Relaxed structures: Nb3WS4Se4

A uniaxial stress strained a sheet of Nb3WS4Se4 in its plane, at right angles to a shortest lattice vector. Positive strain is tensile. The atoms and the rest of the lattice relaxed, so that the only stress is the imposed one.

A sheet of Nb3WS4Se4, +1% uniaxial strain in its plane, at right angles to a shortest lattice vector, relaxed in LDA (VASP):
12
Lattice="0 6.6005 0 -5.79 -3.3003 0 0 0 16.2809" pbc="T T F"
S -0.966 4.95 6.483
S -3.85 0.014 6.568
S -0.994 1.65 6.575
S -3.85 3.287 6.568
W -2.901 1.65 8.042
Nb -0.022 3.356 8.035
Nb -2.83 4.95 8.037
Nb -0.022 6.544 8.035
Se -3.851 0.014 9.725
Se -0.991 1.65 9.718
Se -3.851 3.286 9.725
Se -0.963 4.95 9.807

A sheet of Nb3WS4Se4, +2% uniaxial strain in its plane, at right angles to a shortest lattice vector, relaxed in LDA (VASP):
12
Lattice="0 6.5826 0 -5.8473 -3.2913 0 0 0 16.2809" pbc="T T F"
S -0.977 4.937 6.49
S -3.888 0.01 6.57
S -1.011 1.646 6.583
S -3.888 3.281 6.57
W -2.935 1.646 8.042
Nb -0.014 3.349 8.034
Nb -2.857 4.937 8.038
Nb -0.014 6.524 8.034
Se -3.889 0.013 9.724
Se -1.007 1.646 9.709
Se -3.889 3.279 9.724
Se -0.97 4.937 9.801

A sheet of Nb3WS4Se4, +3% uniaxial strain in its plane, at right angles to a shortest lattice vector, relaxed in LDA (VASP):
12
Lattice="0 6.5667 0 -5.9046 -3.2833 0 0 0 16.2809" pbc="T T F"
S -0.987 4.925 6.499
S -3.926 0.01 6.572
S -1.03 1.642 6.588
S -3.926 3.274 6.572
W -2.967 1.642 8.043
Nb -0.005 3.339 8.033
Nb -2.886 4.925 8.038
Nb -0.005 6.511 8.033
Se -3.927 0.012 9.723
Se -1.022 1.642 9.703
Se -3.927 3.272 9.723
Se -0.977 4.925 9.792

A sheet of Nb3WS4Se4, +3% uniaxial strain in its plane, at right angles to a shortest lattice vector, other dimensions held, relaxed in LDA (VASP):
12
Lattice="0 6.6195 0 -5.9046 -3.3098 0 0 0 16.2809" pbc="T T F"
S -0.987 4.965 6.506
S -3.924 0.013 6.577
S -1.027 1.655 6.592
S -3.924 3.297 6.577
W -2.965 1.655 8.043
Nb -0.009 3.364 8.032
Nb -2.89 4.965 8.037
Nb -0.009 6.566 8.032
Se -3.927 0.014 9.719
Se -1.02 1.655 9.701
Se -3.927 3.296 9.719
Se -0.979 4.965 9.785
